Relaxed structures: PdCu

In PdCu, one Pd atom in 16 was replaced by Co, Ni or Pt. All runs used one cell of 32 atoms, in which the atoms and the lattice relaxed.

Co substituting for Pd in PdCu (Pm-3m), 1 in 16, spin-polarized, relaxed in PBEsol:
{"group": "Fm-3m", "cell": {"a": 11.819}, "sites": [["Co", "4a", 0, 0, 0], ["Cu", "32f", 0.123, 0.123, 0.123], ["Cu", "32f", 0.125, 0.125, 0.375], ["Pd", "4b", 0, 0, 0.5], ["Pd", "8c", 0.25, 0.25, 0.25], ["Pd", "24d", 0, 0.25, 0.25], ["Pd", "24e", 0, 0, 0.2492]]}

Co substituting for Pd in PdCu (Pm-3m), 1 in 16, spin-polarized, relaxed in r2SCAN:
{"group": "Fm-3m", "cell": {"a": 11.894}, "sites": [["Co", "4a", 0, 0, 0], ["Cu", "32f", 0.123, 0.123, 0.123], ["Cu", "32f", 0.1251, 0.1251, 0.3749], ["Pd", "4b", 0, 0, 0.5], ["Pd", "8c", 0.25, 0.25, 0.25], ["Pd", "24d", 0, 0.25, 0.25], ["Pd", "24e", 0, 0, 0.2497]]}

Ni substituting for Pd in PdCu (Pm-3m), 1 in 16, spin-polarized, relaxed in PBEsol:
{"group": "Fm-3m", "cell": {"a": 11.811}, "sites": [["Cu", "32f", 0.1221, 0.1221, 0.1221], ["Cu", "32f", 0.1251, 0.1251, 0.3749], ["Ni", "4a", 0, 0, 0], ["Pd", "4b", 0, 0, 0.5], ["Pd", "8c", 0.25, 0.25, 0.25], ["Pd", "24d", 0, 0.25, 0.25], ["Pd", "24e", 0, 0, 0.25]]}

Ni substituting for Pd in PdCu (Pm-3m), 1 in 16, spin-polarized, relaxed in r2SCAN:
{"group": "Fm-3m", "cell": {"a": 11.882}, "sites": [["Cu", "32f", 0.122, 0.122, 0.122], ["Cu", "32f", 0.125, 0.125, 0.375], ["Ni", "4a", 0, 0, 0], ["Pd", "4b", 0, 0, 0.5], ["Pd", "8c", 0.25, 0.25, 0.25], ["Pd", "24d", 0, 0.25, 0.25], ["Pd", "24e", 0, 0, 0.2497]]}

Pt substituting for Pd in PdCu (Pm-3m), 1 in 16, relaxed in PBEsol:
{"group": "Fm-3m", "cell": {"a": 11.851}, "sites": [["Cu", "32f", 0.1249, 0.1249, 0.3751], ["Cu", "32f", 0.1251, 0.1251, 0.1251], ["Pd", "4b", 0, 0, 0.5], ["Pd", "8c", 0.25, 0.25, 0.25], ["Pd", "24d", 0, 0.25, 0.25], ["Pd", "24e", 0, 0, 0.2501], ["Pt", "4a", 0, 0, 0]]}

Pt substituting for Pd in PdCu (Pm-3m), 1 in 16, relaxed in r2SCAN:
{"group": "Fm-3m", "cell": {"a": 11.922}, "sites": [["Cu", "32f", 0.1249, 0.1249, 0.3751], ["Cu", "32f", 0.1249, 0.1249, 0.1249], ["Pd", "4b", 0, 0, 0.5], ["Pd", "8c", 0.25, 0.25, 0.25], ["Pd", "24d", 0, 0.25, 0.25], ["Pd", "24e", 0, 0, 0.2502], ["Pt", "4a", 0, 0, 0]]}

Pt substituting for Pd in PdCu (Pm-3m), 1 in 16, relaxed in HSE06:
{"group": "Fm-3m", "cell": {"a": 12.003}, "sites": [["Cu", "32f", 0.1249, 0.1249, 0.3751], ["Cu", "32f", 0.1249, 0.1249, 0.1249], ["Pd", "4b", 0, 0, 0.5], ["Pd", "8c", 0.25, 0.25, 0.25], ["Pd", "24d", 0, 0.25, 0.25], ["Pd", "24e", 0, 0, 0.2499], ["Pt", "4a", 0, 0, 0]]}
